Relaxed structures: SnSi4C

In SnSi4C, every Sn atom was replaced by Ge or Pb. Each began in the structure of SnSi4C, and the atoms and the lattice relaxed within its symmetry.

SnSi4C (Imm2), relaxed in vdW-DF3-opt1 (Quantum ESPRESSO):
{"group": "Imm2", "cell": {"a": 3.601, "b": 3.816, "c": 16.254}, "sites": [["C", "2b", 0, 0.5, 0.1533], ["Si", "2a", 0, 0, 0.5948], ["Si", "2a", 0, 0, 0.9218], ["Si", "2b", 0, 0.5, 0.5112], ["Si", "2b", 0, 0.5, 0.8403], ["Sn", "2a", 0, 0, 0.2286]]}

GeSi4C (Imm2), relaxed in r2SCAN (our DFT code):
{"group": "Imm2", "cell": {"a": 3.597, "b": 3.655, "c": 15.564}, "sites": [["C", "2a", 0, 0, 0.1616], ["Ge", "2b", 0, 0.5, 0.2328], ["Si", "2a", 0, 0, 0.5094], ["Si", "2a", 0, 0, 0.8284], ["Si", "2b", 0, 0.5, 0.5999], ["Si", "2b", 0, 0.5, 0.9179]]}

GeSi4C (Imm2), relaxed in vdW-DF3-opt1 (Quantum ESPRESSO):
{"group": "Imm2", "cell": {"a": 3.598, "b": 3.668, "c": 15.604}, "sites": [["C", "2a", 0, 0, 0.1617], ["Ge", "2b", 0, 0.5, 0.2323], ["Si", "2a", 0, 0, 0.5098], ["Si", "2a", 0, 0, 0.8282], ["Si", "2b", 0, 0.5, 0.6003], ["Si", "2b", 0, 0.5, 0.9178]]}

GeSi4C (Imm2), relaxed in HSE06 (our DFT code):
{"group": "Imm2", "cell": {"a": 3.59, "b": 3.645, "c": 15.562}, "sites": [["C", "2a", 0, 0, 0.1618], ["Ge", "2b", 0, 0.5, 0.2323], ["Si", "2a", 0, 0, 0.5095], ["Si", "2a", 0, 0, 0.8283], ["Si", "2b", 0, 0.5, 0.6002], ["Si", "2b", 0, 0.5, 0.918]]}

PbSi4C (Imm2), relaxed in PBEsol (our DFT code):
{"group": "Imm2", "cell": {"a": 3.431, "b": 3.898, "c": 17.083}, "sites": [["C", "2a", 0, 0, 0.145], ["Pb", "2b", 0, 0.5, 0.225], ["Si", "2a", 0, 0, 0.5133], ["Si", "2a", 0, 0, 0.8513], ["Si", "2b", 0, 0.5, 0.591], ["Si", "2b", 0, 0.5, 0.9244]]}

PbSi4C (Imm2), relaxed in vdW-DF3-opt1 (Quantum ESPRESSO):
{"group": "Imm2", "cell": {"a": 3.454, "b": 3.909, "c": 17.263}, "sites": [["C", "2b", 0, 0.5, 0.1441], ["Pb", "2a", 0, 0, 0.2255], ["Si", "2a", 0, 0, 0.5907], ["Si", "2a", 0, 0, 0.925], ["Si", "2b", 0, 0.5, 0.5131], ["Si", "2b", 0, 0.5, 0.8516]]}

PbSi4C (Imm2), relaxed in HSE06 (our DFT code):
{"group": "Imm2", "cell": {"a": 3.414, "b": 3.899, "c": 17.275}, "sites": [["C", "2b", 0, 0.5, 0.1445], ["Pb", "2a", 0, 0, 0.2239], ["Si", "2a", 0, 0, 0.5903], ["Si", "2a", 0, 0, 0.9252], ["Si", "2b", 0, 0.5, 0.5132], ["Si", "2b", 0, 0.5, 0.8529]]}

GeSi4C (Imm2), held on the lattice of SnSi4C, relaxed in r2SCAN (our DFT code):
{"group": "Imm2", "cell": {"a": 3.667, "b": 3.78, "c": 16.048}, "sites": [["C", "2a", 0, 0, 0.1615], ["Ge", "2b", 0, 0.5, 0.2337], ["Si", "2a", 0, 0, 0.5093], ["Si", "2a", 0, 0, 0.8291], ["Si", "2b", 0, 0.5, 0.5987], ["Si", "2b", 0, 0.5, 0.9177]]}

GeSi4C (Imm2), held on the lattice of SnSi4C, relaxed in PBEsol (our DFT code):
{"group": "Imm2", "cell": {"a": 3.569, "b": 3.802, "c": 16.164}, "sites": [["C", "2a", 0, 0, 0.1616], ["Ge", "2b", 0, 0.5, 0.2311], ["Si", "2a", 0, 0, 0.5109], ["Si", "2a", 0, 0, 0.83], ["Si", "2b", 0, 0.5, 0.5994], ["Si", "2b", 0, 0.5, 0.917]]}

GeSi4C (Imm2), held on the lattice of SnSi4C, relaxed in vdW-DF3-opt1 (Quantum ESPRESSO):
{"group": "Imm2", "cell": {"a": 3.601, "b": 3.816, "c": 16.254}, "sites": [["C", "2b", 0, 0.5, 0.1615], ["Ge", "2a", 0, 0, 0.2322], ["Si", "2a", 0, 0, 0.5991], ["Si", "2a", 0, 0, 0.9171], ["Si", "2b", 0, 0.5, 0.5105], ["Si", "2b", 0, 0.5, 0.8296]]}

GeSi4C (Imm2), held on the lattice of SnSi4C, relaxed in HSE06 (our DFT code):
{"group": "Imm2", "cell": {"a": 3.662, "b": 3.771, "c": 16.006}, "sites": [["C", "2a", 0, 0, 0.1617], ["Ge", "2b", 0, 0.5, 0.2332], ["Si", "2a", 0, 0, 0.5094], ["Si", "2a", 0, 0, 0.8289], ["Si", "2b", 0, 0.5, 0.599], ["Si", "2b", 0, 0.5, 0.9178]]}
